Crystal record: Re2FeCu (Pmm2)

The starting structure is that of ReFe (P-6m2), with half of the Fe replaced by Cu in one ordered arrangement.

How was it computed?
Structure relaxed by PBE in the program VASP. Relaxed separately: the machine-learned potential MACE-MPA-0.

Computing times, on virtual CPUs of a shared server
Method | k-points | One run
PBE (VASP) | 14×9×8 | 3.7 min on 4 CPUs
MACE-MPA-0 | n/a | under 1 s on 1 CPU
One run is the wall time to compute the 4-atom cell from scratch, at fixed geometry with those k-points, plus any analysis of its bands, orbitals and charges, which differs between methods.

The density of states is a broadened average over interpolated bands, and can be 20% or more from the value at the Fermi level itself. The Fermi velocity is from interpolated bands, which at times puts it 10 to 20% too low. Bulk Re2FeCu was computed with parallel spins. At its relaxed geometry under PBE, the lower of two antiparallel starts ends within 15 meV per magnetic atom, so the true order is left open. The k-mesh alone can make changes of about 3% in the density of states, so its trend here is hardly resolved.

Where are the atoms?
data_Re2FeCu
_symmetry_space_group_name_H-M 'Pmm2'
_symmetry_Int_Tables_number 25
_cell_length_a 2.669
_cell_length_b 4.282
_cell_length_c 4.683
_cell_angle_alpha 90
_cell_angle_beta 90
_cell_angle_gamma 90
loop_
_atom_site_label
_atom_site_fract_x
_atom_site_fract_y
_atom_site_fract_z
Fe1 0 0.5 0.84
Cu1 0.5 0.5 0.3348
Re1 0 0 0.1615
Re2 0.5 0 0.6637

What does the calculation predict?
Property | Method and value
Formation energy (eV/atom) | PBE gives 0.218, MACE-MPA-0 gives 0.230
Spin moment per atom (μB) | PBE gives 0.37
Volume per atom (Å³) | PBE gives 13.38, MACE-MPA-0 gives 13.36
Bulk modulus (GPa) | MACE-MPA-0 gives 264
Density of states at E_F (states/eV per atom) | PBE gives 0.76
Mean Fermi velocity (10⁵ m/s) | PBE gives 3.7

It has no band gap in PBE, and the states at the Fermi level are mainly Re d and Fe d.

What is known of its stability?
At 0 K, MACE-MPA-0 finds no imaginary vibration in a supercell of 64 atoms. In PBE it is unstable against its elements.